Relaxed structures: Hg2ZnSeTe2

In Hg2ZnSeTe2, every Zn atom was replaced by Be, Mg or Cd. Each began in the structure of Hg2ZnSeTe2, and the atoms and the lattice relaxed within its symmetry.

Hg2CdSeTe2 (I-4m2), held on the lattice of Hg2ZnSeTe2, relaxed in PBE (Quantum ESPRESSO):
{"group": "I-4m2", "cell": {"a": 4.498, "c": 19.163}, "sites": [["Cd", "2b", 0, 0, 0.5], ["Hg", "4e", 0, 0, 0.1739], ["Se", "2d", 0, 0.5, 0.75], ["Te", "4f", 0, 0.5, 0.0864]]}
